TiIrAl2 (I4/mmm)

This crystal was derived from TiCoAl2 (I4/mmm; itself made from TiAl3 by substitution) by replacing Co by Ir.

The DFT code relaxed the cell in PBE, with the DFT code's soft PAW datasets, plane waves to 420 eV, Gaussian smearing of 0.1 eV. A copy was also relaxed with r2SCAN+rVV10.

Computing times, on virtual CPUs of a shared Intel Xeon (Granite Rapids) server
Method | k-points | One run
PBE | 12×12×12 | 2.3 min on 1 CPU
r2SCAN+rVV10 | 12×12×12 | 2.4 min on 1 CPU
One run is the wall time to compute the 4-atom cell from scratch, at fixed geometry with those k-points, plus any analysis of its bands, orbitals and charges, which differs between methods.

A machine-learned potential finds that this structure, once disturbed, distorts and gains at least 86 meV per atom. The density of states is a broadened average over interpolated bands, and can be 20% or more from the value at the Fermi level itself. The Fermi velocity is from interpolated bands, which at times puts it 10 to 20% too low. Bulk TiIrAl2 was computed with parallel spins. At its relaxed geometry under PBE, the lower of two antiparallel starts ends about 30 meV per magnetic atom higher, and no other order was tried.

Formation energy (eV/atom): PBE gives −0.599
Spin moment per atom (μB): PBE gives 0.33, r2SCAN+rVV10 gives 0.34
Volume per atom (Å³): PBE gives 14.78, r2SCAN+rVV10 gives 14.43
Density of states at E_F (states/eV per atom): PBE gives 0.78, r2SCAN+rVV10 gives 0.60
Mean Fermi velocity (10⁵ m/s): PBE gives 2.7, r2SCAN+rVV10 gives 3.3

It has no band gap in PBE, and the states at the Fermi level are mainly Ti d.

The machine-learned potential SevenNet-0 relaxes the crystal into a higher symmetry, or very nearly so.

The crystal is tetragonal (I4/mmm). Its primitive cell in fractional coordinates:
a, b, c = 4.486, 4.486, 4.323 Å; α, β, γ = 121.25°, 58.75°, 90°
Al 0.75 0.75 0.5
Al 0.25 0.25 0.5
Ti 0 0 0
Ir 0.5 0.5 0